Relaxed structures: Zr2Cu2Si2AsP

In Zr2Cu2Si2AsP, every Zr atom was replaced by Ti, Hf or Ta. Each began in the structure of Zr2Cu2Si2AsP, and the atoms and the lattice relaxed within its symmetry.

Zr2Cu2Si2AsP (P4mm), relaxed in AM05 (VASP):
{"group": "P4mm", "cell": {"a": 3.595, "c": 9.411}, "sites": [["As", "1a", 0, 0, 0.5524], ["Cu", "2c", 0, 0.5, 0.7362], ["P", "1b", 0.5, 0.5, 0.9024], ["Si", "2c", 0, 0.5, 0.2256], ["Zr", "1a", 0, 0, 0.9975], ["Zr", "1b", 0.5, 0.5, 0.4529]]}

Zr2Cu2Si2AsP (P4mm), relaxed in r2SCAN-L (VASP):
{"group": "P4mm", "cell": {"a": 3.618, "c": 9.669}, "sites": [["As", "1a", 0, 0, 0.5536], ["Cu", "2c", 0, 0.5, 0.737], ["P", "1b", 0.5, 0.5, 0.9015], ["Si", "2c", 0, 0.5, 0.2251], ["Zr", "1a", 0, 0, 0.0015], ["Zr", "1b", 0.5, 0.5, 0.4478]]}

Zr2Cu2Si2AsP (P4mm), relaxed in LAK (VASP):
{"group": "P4mm", "cell": {"a": 3.64, "c": 9.741}, "sites": [["As", "1a", 0, 0, 0.555], ["Cu", "2c", 0, 0.5, 0.7365], ["P", "1b", 0.5, 0.5, 0.9004], ["Si", "2c", 0, 0.5, 0.2254], ["Zr", "1a", 0, 0, 0.0016], ["Zr", "1b", 0.5, 0.5, 0.4481]]}

Zr2Cu2Si2AsP (P4mm), relaxed in HISS+SOC (our DFT code):
{"group": "P4mm", "cell": {"a": 3.602, "c": 9.585}, "sites": [["As", "1a", 0, 0, 0.5524], ["Cu", "2c", 0, 0.5, 0.7358], ["P", "1b", 0.5, 0.5, 0.9037], ["Si", "2c", 0, 0.5, 0.2256], ["Zr", "1a", 0, 0, 0.0008], ["Zr", "1b", 0.5, 0.5, 0.4493]]}

Ti2Cu2Si2AsP (P4mm), relaxed in PBEsol (our DFT code):
{"group": "P4mm", "cell": {"a": 3.494, "c": 8.995}, "sites": [["As", "1a", 0, 0, 0.539], ["Cu", "2c", 0, 0.5, 0.7374], ["P", "1b", 0.5, 0.5, 0.9161], ["Si", "2c", 0, 0.5, 0.2248], ["Ti", "1a", 0, 0, 0.0025], ["Ti", "1b", 0.5, 0.5, 0.4469]]}

Ti2Cu2Si2AsP (P4mm), relaxed in AM05 (VASP):
{"group": "P4mm", "cell": {"a": 3.492, "c": 8.956}, "sites": [["As", "1a", 0, 0, 0.5382], ["Cu", "2c", 0, 0.5, 0.7374], ["P", "1b", 0.5, 0.5, 0.9168], ["Si", "2c", 0, 0.5, 0.2248], ["Ti", "1a", 0, 0, 0.0021], ["Ti", "1b", 0.5, 0.5, 0.4473]]}

Ti2Cu2Si2AsP (P4mm), relaxed in r2SCAN-L (VASP):
{"group": "P4mm", "cell": {"a": 3.505, "c": 9.276}, "sites": [["As", "1a", 0, 0, 0.5406], ["Cu", "2c", 0, 0.5, 0.7383], ["P", "1b", 0.5, 0.5, 0.9145], ["Si", "2c", 0, 0.5, 0.2244], ["Ti", "1a", 0, 0, 0.0068], ["Ti", "1b", 0.5, 0.5, 0.4415]]}

Ti2Cu2Si2AsP (P4mm), relaxed in LAK (VASP):
{"group": "P4mm", "cell": {"a": 3.519, "c": 9.331}, "sites": [["As", "1a", 0, 0, 0.5414], ["Cu", "2c", 0, 0.5, 0.7375], ["P", "1b", 0.5, 0.5, 0.9139], ["Si", "2c", 0, 0.5, 0.2248], ["Ti", "1a", 0, 0, 0.0066], ["Ti", "1b", 0.5, 0.5, 0.4423]]}

Ti2Cu2Si2AsP (P4mm), relaxed in HSE06 (our DFT code):
{"group": "P4mm", "cell": {"a": 3.497, "c": 9.165}, "sites": [["As", "1a", 0, 0, 0.5382], ["Cu", "2c", 0, 0.5, 0.7371], ["P", "1b", 0.5, 0.5, 0.9177], ["Si", "2c", 0, 0.5, 0.2247], ["Ti", "1a", 0, 0, 0.0062], ["Ti", "1b", 0.5, 0.5, 0.443]]}

Ti2Cu2Si2AsP (P4mm), relaxed in HISS+SOC (our DFT code):
{"group": "P4mm", "cell": {"a": 3.482, "c": 9.149}, "sites": [["As", "1a", 0, 0, 0.5381], ["Cu", "2c", 0, 0.5, 0.7371], ["P", "1b", 0.5, 0.5, 0.9179], ["Si", "2c", 0, 0.5, 0.2247], ["Ti", "1a", 0, 0, 0.0069], ["Ti", "1b", 0.5, 0.5, 0.4422]]}

Hf2Cu2Si2AsP (P4mm), relaxed in PBEsol (our DFT code):
{"group": "P4mm", "cell": {"a": 3.576, "c": 9.396}, "sites": [["As", "1a", 0, 0, 0.5503], ["Cu", "2c", 0, 0.5, 0.7367], ["Hf", "1a", 0, 0, 0.9996], ["Hf", "1b", 0.5, 0.5, 0.4498], ["P", "1b", 0.5, 0.5, 0.9052], ["Si", "2c", 0, 0.5, 0.2252]]}

Hf2Cu2Si2AsP (P4mm), relaxed in AM05 (VASP):
{"group": "P4mm", "cell": {"a": 3.572, "c": 9.363}, "sites": [["As", "1a", 0, 0, 0.5496], ["Cu", "2c", 0, 0.5, 0.7368], ["Hf", "1a", 0, 0, 0.999], ["Hf", "1b", 0.5, 0.5, 0.4503], ["P", "1b", 0.5, 0.5, 0.9058], ["Si", "2c", 0, 0.5, 0.2252]]}

Hf2Cu2Si2AsP (P4mm), relaxed in r2SCAN-L (VASP):
{"group": "P4mm", "cell": {"a": 3.589, "c": 9.631}, "sites": [["As", "1a", 0, 0, 0.5505], ["Cu", "2c", 0, 0.5, 0.7378], ["Hf", "1a", 0, 0, 0.0035], ["Hf", "1b", 0.5, 0.5, 0.4446], ["P", "1b", 0.5, 0.5, 0.9054], ["Si", "2c", 0, 0.5, 0.2246]]}

Hf2Cu2Si2AsP (P4mm), relaxed in LAK (VASP):
{"group": "P4mm", "cell": {"a": 3.606, "c": 9.688}, "sites": [["As", "1a", 0, 0, 0.5514], ["Cu", "2c", 0, 0.5, 0.737], ["Hf", "1a", 0, 0, 0.0036], ["Hf", "1b", 0.5, 0.5, 0.4452], ["P", "1b", 0.5, 0.5, 0.9046], ["Si", "2c", 0, 0.5, 0.225]]}

Hf2Cu2Si2AsP (P4mm), relaxed in HSE06 (our DFT code):
{"group": "P4mm", "cell": {"a": 3.593, "c": 9.579}, "sites": [["As", "1a", 0, 0, 0.55], ["Cu", "2c", 0, 0.5, 0.7363], ["Hf", "1a", 0, 0, 0.0024], ["Hf", "1b", 0.5, 0.5, 0.4468], ["P", "1b", 0.5, 0.5, 0.9066], ["Si", "2c", 0, 0.5, 0.2252]]}

Hf2Cu2Si2AsP (P4mm), relaxed in HISS+SOC (our DFT code):
{"group": "P4mm", "cell": {"a": 3.579, "c": 9.573}, "sites": [["As", "1a", 0, 0, 0.5501], ["Cu", "2c", 0, 0.5, 0.7363], ["Hf", "1a", 0, 0, 0.0029], ["Hf", "1b", 0.5, 0.5, 0.4463], ["P", "1b", 0.5, 0.5, 0.9064], ["Si", "2c", 0, 0.5, 0.2252]]}

Ta2Cu2Si2AsP (P4mm), unstable to distortion according to a learned potential, relaxed in PBEsol (our DFT code):
{"group": "P4mm", "cell": {"a": 3.477, "c": 9.417}, "sites": [["As", "1a", 0, 0, 0.542], ["Cu", "2c", 0, 0.5, 0.7402], ["P", "1b", 0.5, 0.5, 0.915], ["Si", "2c", 0, 0.5, 0.2235], ["Ta", "1a", 0, 0, 0.0115], ["Ta", "1b", 0.5, 0.5, 0.433]]}

Ta2Cu2Si2AsP (P4mm), unstable to distortion according to a learned potential, relaxed in AM05 (VASP):
{"group": "P4mm", "cell": {"a": 3.473, "c": 9.391}, "sites": [["As", "1a", 0, 0, 0.5416], ["Cu", "2c", 0, 0.5, 0.7402], ["P", "1b", 0.5, 0.5, 0.9153], ["Si", "2c", 0, 0.5, 0.2235], ["Ta", "1a", 0, 0, 0.0111], ["Ta", "1b", 0.5, 0.5, 0.4333]]}

Ta2Cu2Si2AsP (P4mm), unstable to distortion according to a learned potential, relaxed in r2SCAN-L (VASP):
{"group": "P4mm", "cell": {"a": 3.495, "c": 9.628}, "sites": [["As", "1a", 0, 0, 0.5415], ["Cu", "2c", 0, 0.5, 0.7415], ["P", "1b", 0.5, 0.5, 0.9151], ["Si", "2c", 0, 0.5, 0.2229], ["Ta", "1a", 0, 0, 0.0155], ["Ta", "1b", 0.5, 0.5, 0.4279]]}

Ta2Cu2Si2AsP (P4mm), unstable to distortion according to a learned potential, relaxed in LAK (VASP):
{"group": "P4mm", "cell": {"a": 3.512, "c": 9.642}, "sites": [["As", "1a", 0, 0, 0.5422], ["Cu", "2c", 0, 0.5, 0.7396], ["P", "1b", 0.5, 0.5, 0.9147], ["Si", "2c", 0, 0.5, 0.2237], ["Ta", "1a", 0, 0, 0.016], ["Ta", "1b", 0.5, 0.5, 0.4292]]}

Ta2Cu2Si2AsP (P4mm), unstable to distortion according to a learned potential, relaxed in HSE06 (our DFT code):
{"group": "P4mm", "cell": {"a": 3.481, "c": 9.59}, "sites": [["As", "1a", 0, 0, 0.54], ["Cu", "2c", 0, 0.5, 0.7399], ["P", "1b", 0.5, 0.5, 0.9169], ["Si", "2c", 0, 0.5, 0.2235], ["Ta", "1a", 0, 0, 0.0158], ["Ta", "1b", 0.5, 0.5, 0.4295]]}

Ta2Cu2Si2AsP (P4mm), unstable to distortion according to a learned potential, relaxed in HISS+SOC (our DFT code):
{"group": "P4mm", "cell": {"a": 3.466, "c": 9.581}, "sites": [["As", "1a", 0, 0, 0.5398], ["Cu", "2c", 0, 0.5, 0.74], ["P", "1b", 0.5, 0.5, 0.917], ["Si", "2c", 0, 0.5, 0.2234], ["Ta", "1a", 0, 0, 0.0162], ["Ta", "1b", 0.5, 0.5, 0.4289]]}

Ta2Cu2Si2AsP (P4mm), held on the lattice of Zr2Cu2Si2AsP, relaxed in r2SCAN (our DFT code):
{"group": "P4mm", "cell": {"a": 3.614, "c": 9.618}, "sites": [["As", "1a", 0, 0, 0.5415], ["Cu", "2c", 0, 0.5, 0.7434], ["P", "1b", 0.5, 0.5, 0.9128], ["Si", "2c", 0, 0.5, 0.2224], ["Ta", "1a", 0, 0, 0.0154], ["Ta", "1b", 0.5, 0.5, 0.4273]]}

Ta2Cu2Si2AsP (P4mm), held on the lattice of Zr2Cu2Si2AsP, relaxed in PBEsol (our DFT code):
{"group": "P4mm", "cell": {"a": 3.597, "c": 9.434}, "sites": [["As", "1a", 0, 0, 0.5414], ["Cu", "2c", 0, 0.5, 0.7418], ["P", "1b", 0.5, 0.5, 0.9139], ["Si", "2c", 0, 0.5, 0.2231], ["Ta", "1a", 0, 0, 0.012], ["Ta", "1b", 0.5, 0.5, 0.4318]]}

Ta2Cu2Si2AsP (P4mm), held on the lattice of Zr2Cu2Si2AsP, relaxed in AM05 (VASP):
{"group": "P4mm", "cell": {"a": 3.595, "c": 9.411}, "sites": [["As", "1a", 0, 0, 0.541], ["Cu", "2c", 0, 0.5, 0.7418], ["P", "1b", 0.5, 0.5, 0.9144], ["Si", "2c", 0, 0.5, 0.2231], ["Ta", "1a", 0, 0, 0.0116], ["Ta", "1b", 0.5, 0.5, 0.4321]]}

Ta2Cu2Si2AsP (P4mm), held on the lattice of Zr2Cu2Si2AsP, relaxed in r2SCAN-L (VASP):
{"group": "P4mm", "cell": {"a": 3.618, "c": 9.669}, "sites": [["As", "1a", 0, 0, 0.5401], ["Cu", "2c", 0, 0.5, 0.744], ["P", "1b", 0.5, 0.5, 0.9142], ["Si", "2c", 0, 0.5, 0.2221], ["Ta", "1a", 0, 0, 0.0166], ["Ta", "1b", 0.5, 0.5, 0.4256]]}

Ta2Cu2Si2AsP (P4mm), held on the lattice of Zr2Cu2Si2AsP, relaxed in LAK (VASP):
{"group": "P4mm", "cell": {"a": 3.641, "c": 9.739}, "sites": [["As", "1a", 0, 0, 0.5406], ["Cu", "2c", 0, 0.5, 0.7435], ["P", "1b", 0.5, 0.5, 0.9139], ["Si", "2c", 0, 0.5, 0.2223], ["Ta", "1a", 0, 0, 0.0175], ["Ta", "1b", 0.5, 0.5, 0.4253]]}

Ta2Cu2Si2AsP (P4mm), held on the lattice of Zr2Cu2Si2AsP, relaxed in HSE06 (our DFT code):
{"group": "P4mm", "cell": {"a": 3.613, "c": 9.582}, "sites": [["As", "1a", 0, 0, 0.5386], ["Cu", "2c", 0, 0.5, 0.7409], ["P", "1b", 0.5, 0.5, 0.9166], ["Si", "2c", 0, 0.5, 0.2233], ["Ta", "1a", 0, 0, 0.0167], ["Ta", "1b", 0.5, 0.5, 0.4285]]}

Ta2Cu2Si2AsP (P4mm), held on the lattice of Zr2Cu2Si2AsP, relaxed in HISS+SOC (our DFT code):
{"group": "P4mm", "cell": {"a": 3.602, "c": 9.585}, "sites": [["As", "1a", 0, 0, 0.5381], ["Cu", "2c", 0, 0.5, 0.7413], ["P", "1b", 0.5, 0.5, 0.9169], ["Si", "2c", 0, 0.5, 0.2231], ["Ta", "1a", 0, 0, 0.0174], ["Ta", "1b", 0.5, 0.5, 0.4277]]}
